Computed properties of Co2NiCu4 (R-3m)

The starting structure is that of Cu (Fm-3m), with 1/7 of the Cu replaced by Ni and 2/7 of the Cu replaced by Co in one ordered arrangement.

Method
Structure relaxed by PBE in the program VASP. Relaxed separately: the machine-learned potential SevenNet-0.

Computing times, on virtual CPUs of a shared server
Method | k-points | One run
PBE (VASP) | 16×16×16 | 5.4 min on 16 CPUs
SevenNet-0 | n/a | under 1 s on 1 CPU
One run is the wall time to compute the 7-atom cell from scratch, at fixed geometry with those k-points, plus any analysis of its bands, orbitals and charges, which differs between methods.

The density of states is a broadened average over interpolated bands, and can be 20% or more from the value at the Fermi level itself. The spins were started parallel, and another order may lie lower.

Structure
Trigonal, R-3m (No. 166, hexagonal axes), with a = 2.522 Å, c = 43.675 Å
Co 6c (0, 0, 0.3554)
Ni 3b (0, 0, 1/2)
Cu 6c (0, 0, 0.0708), 6c (0, 0, 0.2139)

Properties
Property | Method and value
Formation energy (eV/atom) | PBE gives 0.033, SevenNet-0 gives 0.033
Spin moment per atom (μB) | PBE gives 0.44
Volume per atom (Å³) | PBE gives 11.46, SevenNet-0 gives 11.27
Bulk modulus (GPa) | SevenNet-0 gives 156
Density of states at E_F (states/eV per atom) | PBE gives 0.60

It has no band gap in PBE, and the states at the Fermi level are mainly Co d and Ni d.

Stability
At 0 K, SevenNet-0 finds no imaginary vibration at the zone centre. In PBE it is unstable against its elements.